Relaxed structures: HfSSe

One point defect at a time was put into a sheet of HfSSe: S vacancy; Hf vacancy; Se vacancy. The perfect cell has 36 atoms. Its lattice was held, and the atoms relaxed.

A sheet of HfSSe, relaxed in LDA (GPAW):
36
Lattice="10.8511 -6.2649 0 0 12.5298 0 0 0 16.0356" pbc="T T F"
Se 5.426 -3.132 6.519
Se 9.043 -3.132 6.519
Se 0 0 6.519
Se 3.617 0 6.519
Se 7.234 0 6.519
Se 1.809 3.132 6.519
Se 5.426 3.132 6.519
Se 9.043 3.132 6.519
Se 0 6.265 6.519
Se 3.617 6.265 6.519
Se 7.234 6.265 6.519
Se 1.809 9.397 6.519
Hf 7.234 -4.177 8.132
Hf 1.809 -1.044 8.132
Hf 5.426 -1.044 8.132
Hf 9.043 -1.044 8.132
Hf 0 2.088 8.132
Hf 3.617 2.088 8.132
Hf 7.234 2.088 8.132
Hf 1.809 5.221 8.132
Hf 5.426 5.221 8.132
Hf 9.043 5.221 8.132
Hf 0 8.353 8.132
Hf 3.617 8.353 8.132
S 9.043 -5.221 9.518
S 3.617 -2.088 9.518
S 7.234 -2.088 9.518
S 1.809 1.044 9.518
S 5.426 1.044 9.518
S 9.043 1.044 9.518
S 0 4.177 9.518
S 3.617 4.177 9.518
S 7.234 4.177 9.518
S 1.809 7.309 9.518
S 5.426 7.309 9.518
S 0 10.441 9.518

A neutral S vacancy in a sheet of HfSSe, 36-atom cell, relaxed in LDA (GPAW):
35
Lattice="10.8511 -6.2649 0 0 12.5298 0 0 0 16.0356" pbc="T T F"
Se 8.875 -3.036 6.419
Se 5.593 3.229 6.419
Se 1.809 9.204 6.419
Se 7.226 0.015 6.546
Se 10.842 -0.014 6.546
Se 9.059 3.132 6.546
Se 3.626 6.251 6.546
Se 7.242 6.28 6.546
Se 5.409 9.397 6.546
Se 0.058 0.033 6.562
Se 3.559 0.033 6.562
Se 1.809 3.066 6.562
Hf 10.573 -4.016 7.897
Hf 3.895 2.249 7.897
Hf 1.809 11.165 7.897
Hf 5.386 -1.021 8.159
Hf 8.973 -0.98 8.187
Hf 10.831 1.996 8.187
Hf 7.324 2.117 8.187
Hf 1.809 5.175 8.159
Hf 9.082 5.244 8.159
Hf 5.495 5.285 8.187
Hf 3.637 8.261 8.187
Hf 7.144 8.382 8.187
S 9.083 -5.151 9.496
S 10.812 -2.158 9.496
S 5.385 1.113 9.496
S 3.657 4.107 9.496
S 0.08 10.442 9.496
S 3.537 10.442 9.496
S 7.179 -2.057 9.572
S 9.043 1.044 9.643
S 7.289 4.208 9.572
S 1.809 7.246 9.572
S 5.426 7.309 9.643

A neutral Hf vacancy in a sheet of HfSSe, 36-atom cell, relaxed in LDA (GPAW):
35
Lattice="10.8511 -6.2649 0 0 12.5298 0 0 0 16.0356" pbc="T T F"
Se 8.826 -3.007 6.445
Se 2.025 3.258 6.445
Se 0 12.279 6.445
Se 5.458 -3.124 6.483
Se 3.618 -0.001 6.526
Se 7.243 -0.032 6.483
Se 5.393 3.14 6.483
Se 9.066 3.157 6.483
Se 3.608 6.233 6.483
Se 0 6.266 6.526
Se 7.233 6.264 6.526
Se 1.785 9.422 6.483
Hf 5.423 -1.042 8.143
Hf 7.234 2.088 8.102
Hf 5.428 5.222 8.143
Hf 0 8.35 8.143
Hf 3.617 8.353 8.102
Hf 7.312 -4.203 8.221
Hf 9.104 -1.099 8.221
Hf 1.792 -0.963 8.221
Hf 3.539 2.062 8.221
Hf 1.747 5.166 8.221
Hf 9.059 5.302 8.221
S 9.064 -5.209 9.482
S 7.213 -2.076 9.55
S 5.462 1.041 9.504
S 1.787 1.056 9.482
S 9.027 1.077 9.504
S 7.213 4.147 9.504
S 0 4.152 9.482
S 3.638 4.189 9.55
S 1.824 7.342 9.504
S 5.389 7.306 9.504
S 0 10.417 9.55
S 3.638 10.412 9.504

A neutral Se vacancy in a sheet of HfSSe, 36-atom cell, relaxed in LDA (GPAW):
35
Lattice="10.8511 -6.2649 0 0 12.5298 0 0 0 16.0356" pbc="T T F"
Se 7.234 0 6.412
Se 3.617 6.265 6.412
Se 5.483 -3.166 6.471
Se 9.127 -3.159 6.543
Se 3.551 -0.06 6.543
Se 1.724 3.106 6.543
Se 5.368 3.099 6.471
Se 9.023 3.219 6.543
Se 7.3 6.205 6.543
Se 0 6.331 6.471
Se 1.828 9.484 6.543
Hf 7.272 -4.198 8.115
Hf 5.516 -1.075 8.077
Hf 9.024 -0.951 8.077
Hf 7.162 2.026 8.077
Hf 3.579 2.067 8.115
Hf 5.336 5.19 8.077
Hf 1.827 5.314 8.077
Hf 3.689 8.291 8.077
Hf 0 8.397 8.115
Hf 2.067 -1.194 8.326
Hf 0 2.387 8.326
Hf 8.784 5.071 8.326
S 9.124 -5.268 9.464
S 7.258 -2.09 9.501
S 1.727 0.997 9.464
S 5.412 1.024 9.501
S 9.032 1.066 9.501
S 3.593 4.175 9.501
S 1.819 7.331 9.501
S 5.439 7.289 9.501
S 0 10.535 9.464
S 3.769 -2.176 9.616
S 7.082 4.089 9.616
S 0 4.353 9.616
